Relaxed structures: SnGe5SSe5

One point defect at a time was put into SnGe5SSe5: S-on-Ge antisite (site 3 of 5); Ge-on-Se antisite (site 3 of 5); Se vacancy (site 5 of 5). The perfect cell has 24 atoms. Its lattice was held, and the atoms relaxed.

SnGe5SSe5 (Pm), relaxed in r2SCAN (VASP):
{"group": "Pm", "cell": {"a": 6.82, "b": 3.933, "c": 10.763, "beta": 90.1}, "sites": [["Ge", "1a", 0.0036, 0, 0.9827], ["Ge", "1a", 0.3374, 0, 0.6318], ["Ge", "1a", 0.6656, 0, 0.3122], ["Ge", "1b", 0.1689, 0.5, 0.3114], ["Ge", "1b", 0.4971, 0.5, 0.9869], ["S", "1b", 0.4867, 0.5, 0.5193], ["Se", "1a", 0.0119, 0, 0.5071], ["Se", "1a", 0.3358, 0, 0.1861], ["Se", "1a", 0.6653, 0, 0.8641], ["Se", "1b", 0.1692, 0.5, 0.8585], ["Se", "1b", 0.8326, 0.5, 0.1903], ["Sn", "1b", 0.8258, 0.5, 0.6495]]}

A neutral S-on-Ge antisite (site 3 of 5) in SnGe5SSe5 (Pm), 24-atom cell, relaxed in r2SCAN (VASP):
24
Lattice="0 -7.8653 0 6.8197 -3.9326 0.0079 0.0059 3.9326 10.7632" pbc="T T T"
Se 4.518 -7.865 1.987
Se 1.08 -5.94 2.034
Se 1.08 -1.925 2.034
Se 4.56 -3.933 2.077
Ge 5.704 -9.807 3.353
Ge 2.212 -7.865 3.352
Ge 5.704 -5.924 3.353
Ge 2.446 -3.933 3.542
S 3.192 -5.616 5.193
S 3.192 -2.25 5.193
Se 6.698 -3.933 5.436
Se 6.594 -7.865 5.711
Ge 4.3 -3.933 6.561
S 4.796 -7.865 6.922
Sn 1.222 -5.958 6.974
Sn 1.222 -1.908 6.974
Se 2.345 -3.933 9.326
Se 2.346 0 9.342
Se 5.757 -5.858 9.365
Se 5.757 -2.007 9.365
Ge 3.519 -5.88 10.645
Ge 3.519 -1.985 10.645
Ge 0.105 -3.933 10.708
Ge 0.048 0 10.687

A neutral S-on-Ge antisite (site 3 of 5) in SnGe5SSe5 (Pm), 24-atom cell, relaxed in PBEsol (GPAW) (doubtful: it relaxed to a cell whose proportions differ from the given one's by over 8%):
24
Lattice="0 -7.8649 0 6.8479 -3.9325 0.0269 0.037 3.9325 9.8884" pbc="T T T"
Ge 0.06 -7.865 0.003
Se 4.492 -7.865 1.763
Se 1.071 -5.944 1.809
Se 4.529 -3.932 1.767
Se 1.071 -1.921 1.809
Ge 5.722 -9.832 3.198
Ge 2.219 -7.865 3.172
Ge 5.722 -5.898 3.198
Ge 2.474 -3.932 3.367
S 3.362 -5.672 4.878
S 3.362 -2.193 4.878
Se 6.663 -7.865 5.01
Se 6.73 -3.932 4.956
S 4.914 -7.865 6.336
Ge 4.456 -3.932 6.297
Sn 1.268 -5.929 6.525
Sn 1.268 -1.936 6.525
Se 2.342 -3.932 8.436
Se 2.318 0 8.437
Se 5.746 -5.855 8.484
Se 5.746 -2.01 8.484
Ge 6.842 -3.932 9.841
Ge 3.564 -5.885 9.864
Ge 3.564 -1.98 9.864

A neutral Ge-on-Se antisite (site 3 of 5) in SnGe5SSe5 (Pm), 24-atom cell, relaxed in r2SCAN (VASP):
24
Lattice="0 -7.8653 0 6.8197 -3.9326 0.0079 0.0059 3.9326 10.7632" pbc="T T T"
Se 4.534 -7.865 2.022
Se 4.541 -3.933 2.018
Se 1.139 -5.901 2.061
Se 1.139 -1.964 2.061
Ge 5.669 -9.797 3.387
Ge 2.296 -7.865 3.374
Ge 5.669 -5.933 3.387
Ge 2.271 -3.933 3.353
Se 6.749 -7.865 5.506
Se 6.746 -3.933 5.51
S 3.499 -5.901 5.621
S 3.499 -1.964 5.621
Ge 4.523 -3.933 6.833
Ge 4.459 -7.865 6.862
Sn 1.222 -5.95 7.055
Sn 1.222 -1.915 7.055
Ge 2.27 0 9.172
Se 5.677 -5.889 9.271
Se 2.302 -3.933 9.297
Se 5.677 -1.976 9.271
Ge 3.396 -5.965 10.474
Ge 3.396 -1.9 10.474
Ge 0.045 0 10.459
Ge 6.797 -7.865 10.645

A neutral Ge-on-Se antisite (site 3 of 5) in SnGe5SSe5 (Pm), 24-atom cell, relaxed in PBEsol (GPAW) (doubtful: it relaxed to a cell whose proportions differ from the given one's by over 8%):
24
Lattice="0 -7.8649 0 6.8479 -3.9325 0.0269 0.037 3.9325 9.8884" pbc="T T T"
Se 4.58 -7.865 1.767
Se 1.165 -5.888 1.801
Se 4.566 -3.932 1.786
Se 1.165 -1.977 1.801
Ge 2.32 -7.865 3.149
Ge 5.695 -9.779 3.24
Ge 5.695 -5.951 3.24
Ge 2.245 -3.932 3.232
Se 6.814 -7.865 4.974
Se 6.79 -3.932 4.971
S 3.552 -5.898 5.054
S 3.552 -1.967 5.054
Ge 4.542 -3.932 6.372
Ge 4.401 0 6.473
Sn 1.271 -5.957 6.561
Sn 1.271 -1.908 6.561
Se 5.701 -5.905 8.4
Se 5.701 -1.96 8.4
Ge 2.386 0 8.386
Se 2.358 -3.932 8.464
Ge 0.069 0 9.663
Ge 3.443 -1.892 9.801
Ge 6.815 0 9.837
Ge 3.443 1.892 9.801

A neutral Se vacancy (site 5 of 5) in SnGe5SSe5 (Pm), 24-atom cell, relaxed in r2SCAN (VASP):
23
Lattice="0 -7.8653 0 6.8197 -3.9326 0.0079 0.0059 3.9326 10.7632" pbc="T T T"
Ge 3.381 -1.966 0.585
Se 1.072 -5.899 1.79
Se 1.289 -1.966 1.863
Se 4.498 -7.878 2.097
Se 4.498 -3.92 2.097
Ge 2.296 -7.842 3.313
Ge 2.296 -3.955 3.313
Ge 5.368 -5.899 3.747
Ge 5.571 -1.966 3.711
S 3.421 -5.899 5.032
S 3.548 -1.966 5.348
Se 6.711 -7.874 5.472
Se 6.711 -3.924 5.472
Sn 1.269 -5.899 6.841
Ge 4.538 -3.704 6.762
Ge 4.538 -0.229 6.762
Sn 0.979 -1.966 7.856
Se 5.562 -1.966 8.554
Se 2.314 -3.903 9.403
Se 2.314 -0.029 9.403
Ge 3.754 -1.966 10.401
Ge 0.159 -3.395 10.538
Ge 0.159 -0.538 10.538

A neutral Se vacancy (site 5 of 5) in SnGe5SSe5 (Pm), 24-atom cell, relaxed in PBEsol (GPAW):
23
Lattice="0 -7.8649 0 6.8479 -3.9325 0.0269 0.037 3.9325 9.8884" pbc="T T T"
Ge 3.56 -5.899 0.033
Ge 3.362 -1.966 0.302
Se 4.55 -7.859 1.705
Se 1.174 -5.899 1.691
Se 4.55 -3.939 1.705
Se 1.197 -1.966 1.68
Ge 2.347 -7.858 3.153
Ge 2.347 -3.939 3.153
Ge 5.576 -5.899 3.446
Ge 5.709 -1.966 3.362
Se 6.783 -7.877 4.889
S 3.531 -5.899 4.873
Se 6.783 -3.921 4.889
S 3.568 -1.966 4.967
Ge 4.581 -3.766 6.332
Ge 4.581 -0.167 6.332
Sn 1.272 -5.899 6.563
Sn 0.799 -1.966 7.074
Se 5.713 -1.966 8.242
Se 2.354 -3.913 8.409
Se 2.354 -0.019 8.409
Ge 0.105 -3.685 9.69
Ge 0.105 -0.248 9.69
